Relaxed structures: Ag3In

Biaxial strain was applied to Ag3In in the (001) plane. Positive strain is tensile. The atoms and the rest of the lattice relaxed, so that the only stress is the imposed one.

Ag3In (Pm-3m), relaxed in PBEsol+D3(BJ) (GPAW):
{"group": "Pm-3m", "cell": {"a": 4.074}, "sites": [["Ag", "3c", 0, 0.5, 0.5], ["In", "1a", 0, 0, 0]]}

Ag3In (Pm-3m), -0.5% biaxial strain in the (001) plane, relaxed in PBEsol (our DFT code) (doubtful: the k-mesh, or the interpolation on it, may be too coarse):
{"group": "P4/mmm", "cell": {"a": 4.119, "c": 4.192}, "sites": [["Ag", "1c", 0.5, 0.5, 0], ["Ag", "2e", 0, 0.5, 0.5], ["In", "1a", 0, 0, 0]]}

Ag3In (Pm-3m), -0.5% biaxial strain in the (001) plane, relaxed in PBEsol+D3(BJ) (GPAW) (doubtful: the k-mesh, or the interpolation on it, may be too coarse):
{"group": "P4/mmm", "cell": {"a": 4.054, "c": 4.116}, "sites": [["Ag", "1c", 0.5, 0.5, 0], ["Ag", "2e", 0, 0.5, 0.5], ["In", "1a", 0, 0, 0]]}

Ag3In (Pm-3m), -0.5% biaxial strain in the (001) plane, relaxed in r2SCAN (our DFT code) (doubtful: the k-mesh, or the interpolation on it, may be too coarse):
{"group": "P4/mmm", "cell": {"a": 4.167, "c": 4.242}, "sites": [["Ag", "1c", 0.5, 0.5, 0], ["Ag", "2e", 0, 0.5, 0.5], ["In", "1a", 0, 0, 0]]}

Ag3In (Pm-3m), -1% biaxial strain in the (001) plane, relaxed in PBEsol (our DFT code) (doubtful: the k-mesh, or the interpolation on it, may be too coarse):
{"group": "P4/mmm", "cell": {"a": 4.099, "c": 4.232}, "sites": [["Ag", "1c", 0.5, 0.5, 0], ["Ag", "2e", 0, 0.5, 0.5], ["In", "1a", 0, 0, 0]]}

Ag3In (Pm-3m), -1% biaxial strain in the (001) plane, relaxed in PBEsol+D3(BJ) (GPAW) (doubtful: the k-mesh, or the interpolation on it, may be too coarse):
{"group": "P4/mmm", "cell": {"a": 4.034, "c": 4.155}, "sites": [["Ag", "1c", 0.5, 0.5, 0], ["Ag", "2e", 0, 0.5, 0.5], ["In", "1a", 0, 0, 0]]}

Ag3In (Pm-3m), -1% biaxial strain in the (001) plane, relaxed in r2SCAN (our DFT code) (doubtful: the k-mesh, or the interpolation on it, may be too coarse):
{"group": "P4/mmm", "cell": {"a": 4.146, "c": 4.281}, "sites": [["Ag", "1c", 0.5, 0.5, 0], ["Ag", "2e", 0, 0.5, 0.5], ["In", "1a", 0, 0, 0]]}

Ag3In (Pm-3m), -1.5% biaxial strain in the (001) plane, relaxed in PBEsol (our DFT code) (doubtful: the k-mesh, or the interpolation on it, may be too coarse):
{"group": "P4/mmm", "cell": {"a": 4.078, "c": 4.261}, "sites": [["Ag", "1c", 0.5, 0.5, 0], ["Ag", "2e", 0, 0.5, 0.5], ["In", "1a", 0, 0, 0]]}

Ag3In (Pm-3m), -1.5% biaxial strain in the (001) plane, relaxed in PBEsol+D3(BJ) (GPAW) (doubtful: the k-mesh, or the interpolation on it, may be too coarse):
{"group": "P4/mmm", "cell": {"a": 4.013, "c": 4.186}, "sites": [["Ag", "1c", 0.5, 0.5, 0], ["Ag", "2e", 0, 0.5, 0.5], ["In", "1a", 0, 0, 0]]}

Ag3In (Pm-3m), -1.5% biaxial strain in the (001) plane, relaxed in r2SCAN (our DFT code) (doubtful: the k-mesh, or the interpolation on it, may be too coarse):
{"group": "P4/mmm", "cell": {"a": 4.125, "c": 4.312}, "sites": [["Ag", "1c", 0.5, 0.5, 0], ["Ag", "2e", 0, 0.5, 0.5], ["In", "1a", 0, 0, 0]]}

Ag3In (Pm-3m), -1.5% biaxial strain in the (001) plane, other dimensions held, relaxed in PBEsol (our DFT code):
{"group": "P4/mmm", "cell": {"a": 4.078, "c": 4.14}, "sites": [["Ag", "1c", 0.5, 0.5, 0], ["Ag", "2e", 0, 0.5, 0.5], ["In", "1a", 0, 0, 0]]}

Ag3In (Pm-3m), -1.5% biaxial strain in the (001) plane, other dimensions held, relaxed in PBEsol+D3(BJ) (GPAW):
{"group": "P4/mmm", "cell": {"a": 4.013, "c": 4.075}, "sites": [["Ag", "1c", 0.5, 0.5, 0], ["Ag", "2e", 0, 0.5, 0.5], ["In", "1a", 0, 0, 0]]}

Ag3In (Pm-3m), -1.5% biaxial strain in the (001) plane, other dimensions held, relaxed in r2SCAN (our DFT code):
{"group": "P4/mmm", "cell": {"a": 4.125, "c": 4.188}, "sites": [["Ag", "1c", 0.5, 0.5, 0], ["Ag", "2e", 0, 0.5, 0.5], ["In", "1a", 0, 0, 0]]}
